Relaxed structures: V2N

In V2N, every V atom was replaced by Mo or Hf. Each began in the structure of V2N, and the atoms and the lattice relaxed within its symmetry.

V2N (P42/mnm), unstable to distortion according to a learned potential, relaxed in rev-vdW-DF2 (VASP):
{"group": "P4_2/mnm", "cell": {"a": 4.72, "c": 2.862}, "sites": [["N", "2a", 0, 0, 0], ["V", "4f", 0.2068, 0.7932, 0.5]]}

V2N (P42/mnm), unstable to distortion according to a learned potential, relaxed in r2SCAN-L (VASP):
{"group": "P4_2/mnm", "cell": {"a": 4.727, "c": 2.866}, "sites": [["N", "2a", 0, 0, 0], ["V", "4f", 0.2075, 0.7925, 0.5]]}

V2N (P42/mnm), unstable to distortion according to a learned potential, relaxed in WC (SIESTA):
{"group": "P4_2/mnm", "cell": {"a": 4.701, "c": 2.854}, "sites": [["N", "2a", 0, 0, 0], ["V", "4f", 0.2068, 0.7932, 0.5]]}

Mo2N (P42/mnm), unstable to distortion according to a learned potential, relaxed in r2SCAN (our DFT code):
{"group": "P4_2/mnm", "cell": {"a": 5.05, "c": 2.908}, "sites": [["Mo", "4f", 0.2177, 0.7823, 0.5], ["N", "2a", 0, 0, 0]]}

Mo2N (P42/mnm), unstable to distortion according to a learned potential, relaxed in PBEsol (our DFT code):
{"group": "P4_2/mnm", "cell": {"a": 4.998, "c": 2.916}, "sites": [["Mo", "4f", 0.2148, 0.7852, 0.5], ["N", "2a", 0, 0, 0]]}

Mo2N (P42/mnm), unstable to distortion according to a learned potential, relaxed in r2SCAN-L (VASP):
{"group": "P4_2/mnm", "cell": {"a": 5.078, "c": 2.913}, "sites": [["Mo", "4f", 0.2178, 0.7822, 0.5], ["N", "2a", 0, 0, 0]]}

Mo2N (P42/mnm), unstable to distortion according to a learned potential, relaxed in WC (SIESTA):
{"group": "P4_2/mnm", "cell": {"a": 5.025, "c": 2.92}, "sites": [["Mo", "4f", 0.2152, 0.7848, 0.5], ["N", "2a", 0, 0, 0]]}

Hf2N (P42/mnm), unstable to distortion according to a learned potential, relaxed in r2SCAN (our DFT code):
{"group": "P4_2/mnm", "cell": {"a": 5.327, "c": 3.248}, "sites": [["Hf", "4f", 0.2045, 0.7955, 0.5], ["N", "2a", 0, 0, 0]]}

Hf2N (P42/mnm), unstable to distortion according to a learned potential, relaxed in rev-vdW-DF2 (VASP):
{"group": "P4_2/mnm", "cell": {"a": 5.318, "c": 3.237}, "sites": [["Hf", "4f", 0.205, 0.795, 0.5], ["N", "2a", 0, 0, 0]]}

Hf2N (P42/mnm), unstable to distortion according to a learned potential, relaxed in r2SCAN-L (VASP):
{"group": "P4_2/mnm", "cell": {"a": 5.327, "c": 3.245}, "sites": [["Hf", "4f", 0.2049, 0.7951, 0.5], ["N", "2a", 0, 0, 0]]}

Hf2N (P42/mnm), unstable to distortion according to a learned potential, relaxed in WC (SIESTA):
{"group": "P4_2/mnm", "cell": {"a": 5.305, "c": 3.229}, "sites": [["Hf", "4f", 0.2048, 0.7952, 0.5], ["N", "2a", 0, 0, 0]]}

Mo2N (P42/mnm), held on the lattice of V2N, relaxed in r2SCAN (our DFT code):
{"group": "P4_2/mnm", "cell": {"a": 4.708, "c": 2.857}, "sites": [["Mo", "4f", 0.2132, 0.7868, 0.5], ["N", "2a", 0, 0, 0]]}

Mo2N (P42/mnm), held on the lattice of V2N, relaxed in PBEsol (our DFT code):
{"group": "P4_2/mnm", "cell": {"a": 4.683, "c": 2.84}, "sites": [["Mo", "4f", 0.212, 0.788, 0.5], ["N", "2a", 0, 0, 0]]}

Mo2N (P42/mnm), held on the lattice of V2N, relaxed in r2SCAN-L (VASP):
{"group": "P4_2/mnm", "cell": {"a": 4.727, "c": 2.866}, "sites": [["Mo", "4f", 0.2132, 0.7868, 0.5], ["N", "2a", 0, 0, 0]]}

Mo2N (P42/mnm), held on the lattice of V2N, relaxed in WC (SIESTA):
{"group": "P4_2/mnm", "cell": {"a": 4.701, "c": 2.854}, "sites": [["Mo", "4f", 0.2119, 0.7881, 0.5], ["N", "2a", 0, 0, 0]]}
